Relaxed structures: LaCo2AsN

Films of LaCo2AsN with (100) faces were cut to different thicknesses. Each has the bulk's composition, and bare surfaces. The in-plane lattice was held at the bulk's, and all atoms relaxed.

LaCo2AsN (Cmcm), spin-polarized, relaxed in r2SCAN:
{"group": "Cmcm", "cell": {"a": 3.807, "b": 11.114, "c": 6.903}, "sites": [["As", "4c", 0, 0.2708, 0.25], ["Co", "8f", 0, 0.1651, 0.5573], ["La", "4c", 0, 0.453, 0.75], ["N", "4a", 0, 0, 0]]}

LaCo2AsN (Cmcm), spin-polarized, relaxed in r2SCAN+rVV10:
{"group": "Cmcm", "cell": {"a": 3.793, "b": 11.064, "c": 6.878}, "sites": [["As", "4c", 0, 0.2709, 0.25], ["Co", "8f", 0, 0.1654, 0.557], ["La", "4c", 0, 0.453, 0.75], ["N", "4a", 0, 0, 0]]}

The (100) surface of LaCo2AsN (Cmcm), 3.7 Å film, spin-polarized, relaxed in r2SCAN:
20
Lattice="11.1141 0 0 0 6.9025 0 0 0 14.873" pbc="T T F"
As 2.656 1.726 6.351
As 8.458 5.177 6.351
La 10.53 1.726 6.477
La 0.584 5.177 6.477
N 5.557 0 6.875
Co 7.29 0.326 6.905
Co 7.29 3.125 6.905
N 5.557 3.451 6.875
Co 3.824 3.778 6.905
Co 3.824 6.576 6.905
N 0 0 7.998
Co 1.733 0.326 7.968
Co 1.733 3.125 7.968
N 0 3.451 7.998
Co 9.381 3.778 7.968
Co 9.381 6.576 7.968
La 4.973 1.726 8.396
La 6.141 5.177 8.396
As 8.213 1.726 8.522
As 2.901 5.177 8.522

The (100) surface of LaCo2AsN (Cmcm), 3.7 Å film, spin-polarized, relaxed in PBEsol:
20
Lattice="10.8918 0 0 0 6.8392 0 0 0 14.873" pbc="T T F"
As 2.549 1.71 6.322
As 8.343 5.129 6.322
La 10.224 1.71 6.474
La 0.668 5.129 6.474
N 5.446 0 6.677
N 5.446 3.42 6.677
Co 7.105 0.293 6.93
Co 7.105 3.127 6.93
Co 3.787 3.712 6.93
Co 3.787 6.547 6.93
Co 1.659 0.293 7.943
Co 1.659 3.127 7.943
Co 9.233 3.712 7.943
Co 9.233 6.547 7.943
N 0 0 8.196
N 0 3.42 8.196
La 4.778 1.71 8.399
La 6.114 5.129 8.399
As 7.995 1.71 8.551
As 2.897 5.129 8.551

The (100) surface of LaCo2AsN (Cmcm), 3.7 Å film, spin-polarized, relaxed in r2SCAN+rVV10:
20
Lattice="11.0639 0 0 0 6.8772 0 0 0 14.873" pbc="T T F"
As 2.636 1.719 6.334
As 8.428 5.158 6.334
La 10.451 1.719 6.465
La 0.612 5.158 6.465
N 5.532 0 6.841
N 5.532 3.439 6.841
Co 7.251 0.322 6.919
Co 7.251 3.117 6.919
Co 3.813 3.761 6.919
Co 3.813 6.555 6.919
N 0 0 8.032
Co 1.719 0.322 7.954
Co 1.719 3.117 7.954
N 0 3.439 8.032
Co 9.345 3.761 7.954
Co 9.345 6.555 7.954
La 4.919 1.719 8.408
La 6.144 5.158 8.408
As 8.168 1.719 8.539
As 2.896 5.158 8.539

The (100) surface of LaCo2AsN (Cmcm), 5.6 Å film, spin-polarized, relaxed in r2SCAN:
30
Lattice="11.1141 0 0 0 6.9025 0 0 0 16.7459" pbc="T T F"
As 2.529 1.726 6.414
As 8.585 5.177 6.414
N 5.557 0 6.532
N 5.557 3.451 6.532
Co 7.273 0.308 6.633
Co 7.273 3.144 6.633
Co 3.841 3.759 6.633
Co 3.841 6.595 6.633
La 10.566 1.726 6.653
La 0.548 5.177 6.653
N 0 0 8.373
Co 1.89 0.36 8.373
La 5.001 1.726 8.373
As 8.054 1.726 8.373
Co 1.89 3.092 8.373
N 0 3.451 8.373
Co 9.224 3.811 8.373
As 3.06 5.177 8.373
La 6.113 5.177 8.373
Co 9.224 6.543 8.373
Co 7.273 0.308 10.113
La 10.566 1.726 10.093
Co 7.273 3.144 10.113
Co 3.841 3.759 10.113
La 0.548 5.177 10.093
Co 3.841 6.595 10.113
N 5.557 0 10.214
N 5.557 3.451 10.214
As 2.529 1.726 10.332
As 8.585 5.177 10.332

The (100) surface of LaCo2AsN (Cmcm), 5.6 Å film, spin-polarized, relaxed in PBEsol:
30
Lattice="10.8918 0 0 0 6.8392 0 0 0 16.7459" pbc="T T F"
N 5.446 0 6.399
N 5.446 3.42 6.399
As 2.498 1.71 6.472
As 8.394 5.129 6.472
Co 7.088 0.296 6.685
La 10.348 1.71 6.667
Co 7.088 3.123 6.685
Co 3.804 3.716 6.685
La 0.544 5.129 6.667
Co 3.804 6.543 6.685
N 0 0 8.373
Co 1.86 0.342 8.373
La 4.865 1.71 8.373
As 7.884 1.71 8.373
Co 1.86 3.078 8.373
N 0 3.42 8.373
Co 9.032 3.762 8.373
As 3.008 5.129 8.373
La 6.027 5.129 8.373
Co 9.032 6.497 8.373
Co 7.088 0.296 10.061
La 10.348 1.71 10.079
Co 7.088 3.123 10.061
Co 3.804 3.716 10.061
La 0.544 5.129 10.079
Co 3.804 6.543 10.061
N 5.446 0 10.346
As 2.498 1.71 10.274
N 5.446 3.42 10.346
As 8.394 5.129 10.274

The (100) surface of LaCo2AsN (Cmcm), 5.6 Å film, spin-polarized, relaxed in r2SCAN+rVV10:
30
Lattice="11.0639 0 0 0 6.8772 0 0 0 16.7459" pbc="T T F"
As 2.516 1.719 6.411
As 8.547 5.158 6.411
N 5.532 0 6.525
N 5.532 3.439 6.525
Co 7.242 0.312 6.632
La 10.507 1.719 6.648
Co 7.242 3.127 6.632
Co 3.822 3.75 6.632
La 0.556 5.158 6.648
Co 3.822 6.566 6.632
N 0 0 8.373
Co 1.883 0.361 8.373
La 4.969 1.719 8.373
As 8.011 1.719 8.373
Co 1.883 3.078 8.373
N 0 3.439 8.373
Co 9.181 3.799 8.373
As 3.053 5.158 8.373
La 6.095 5.158 8.373
Co 9.181 6.516 8.373
Co 7.242 0.312 10.114
La 10.507 1.719 10.098
Co 7.242 3.127 10.114
Co 3.822 3.75 10.114
La 0.556 5.158 10.098
Co 3.822 6.566 10.114
N 5.532 0 10.221
N 5.532 3.439 10.221
As 2.516 1.719 10.335
As 8.547 5.158 10.335

The (100) surface of LaCo2AsN (Cmcm), 7.5 Å film, spin-polarized, relaxed in r2SCAN:
40
Lattice="11.1141 0 0 0 6.9025 0 0 0 18.6189" pbc="T T F"
As 2.6 1.726 6.346
As 8.514 5.177 6.346
N 5.557 0 6.598
La 10.535 1.726 6.565
N 5.557 3.451 6.598
La 0.579 5.177 6.565
Co 7.257 0.284 6.719
Co 7.257 3.167 6.719
Co 3.857 3.735 6.719
Co 3.857 6.618 6.719
N 0 0 8.158
Co 1.867 0.385 8.229
Co 1.867 3.066 8.229
N 0 3.451 8.158
Co 9.247 3.836 8.229
Co 9.247 6.517 8.229
La 5.027 1.726 8.422
As 8.071 1.726 8.382
As 3.043 5.177 8.382
La 6.087 5.177 8.422
As 2.514 1.726 10.237
La 10.584 1.726 10.197
La 0.53 5.177 10.197
As 8.6 5.177 10.237
Co 7.424 0.385 10.39
Co 7.424 3.066 10.39
Co 3.69 3.836 10.39
Co 3.69 6.517 10.39
N 5.557 0 10.461
N 5.557 3.451 10.461
Co 1.7 0.284 11.9
Co 1.7 3.167 11.9
Co 9.414 3.735 11.9
Co 9.414 6.618 11.9
N 0 0 12.021
N 0 3.451 12.021
La 4.978 1.726 12.054
La 6.136 5.177 12.054
As 8.157 1.726 12.273
As 2.957 5.177 12.273

The (100) surface of LaCo2AsN (Cmcm), 7.5 Å film, spin-polarized, relaxed in PBEsol:
40
Lattice="10.8918 0 0 0 6.8392 0 0 0 18.6189" pbc="T T F"
As 2.553 1.71 6.419
As 8.339 5.129 6.419
N 5.446 0 6.479
N 5.446 3.42 6.479
La 10.332 1.71 6.586
La 0.56 5.129 6.586
Co 7.091 0.302 6.73
Co 7.091 3.118 6.73
Co 3.801 3.721 6.73
Co 3.801 6.538 6.73
N 0 0 8.19
N 0 3.42 8.19
Co 1.822 0.374 8.286
Co 1.822 3.045 8.286
Co 9.07 3.794 8.286
Co 9.07 6.465 8.286
La 4.911 1.71 8.435
As 7.897 1.71 8.409
As 2.995 5.129 8.409
La 5.98 5.129 8.435
As 2.451 1.71 10.21
La 10.357 1.71 10.184
La 0.535 5.129 10.184
As 8.441 5.129 10.21
Co 7.268 0.374 10.333
Co 7.268 3.045 10.333
Co 3.624 3.794 10.333
Co 3.624 6.465 10.333
N 5.446 0 10.429
N 5.446 3.42 10.429
Co 1.645 0.302 11.889
Co 1.645 3.118 11.889
Co 9.247 3.721 11.889
Co 9.247 6.538 11.889
La 4.886 1.71 12.033
La 6.005 5.129 12.033
N 0 0 12.14
N 0 3.42 12.14
As 7.999 1.71 12.2
As 2.893 5.129 12.2

The (100) surface of LaCo2AsN (Cmcm), 7.5 Å film, spin-polarized, relaxed in r2SCAN+rVV10:
40
Lattice="11.0639 0 0 0 6.8772 0 0 0 18.6189" pbc="T T F"
As 2.586 1.719 6.347
As 8.478 5.158 6.347
N 5.532 0 6.595
La 10.48 1.719 6.563
N 5.532 3.439 6.595
La 0.584 5.158 6.563
Co 7.227 0.291 6.717
Co 7.227 3.148 6.717
Co 3.836 3.73 6.717
Co 3.836 6.586 6.717
N 0 0 8.164
Co 1.863 0.386 8.237
Co 1.863 3.053 8.237
N 0 3.439 8.164
Co 9.201 3.825 8.237
Co 9.201 6.491 8.237
La 5.002 1.719 8.43
As 8.031 1.719 8.389
As 3.032 5.158 8.389
La 6.062 5.158 8.43
As 2.499 1.719 10.23
La 10.534 1.719 10.189
La 0.53 5.158 10.189
As 8.564 5.158 10.23
Co 7.395 0.386 10.382
Co 7.395 3.053 10.382
Co 3.669 3.825 10.382
Co 3.669 6.491 10.382
N 5.532 0 10.455
N 5.532 3.439 10.455
Co 1.696 0.291 11.902
Co 1.696 3.148 11.902
Co 9.368 3.73 11.902
Co 9.368 6.586 11.902
N 0 0 12.024
N 0 3.439 12.024
La 4.948 1.719 12.056
La 6.116 5.158 12.056
As 8.118 1.719 12.272
As 2.946 5.158 12.272
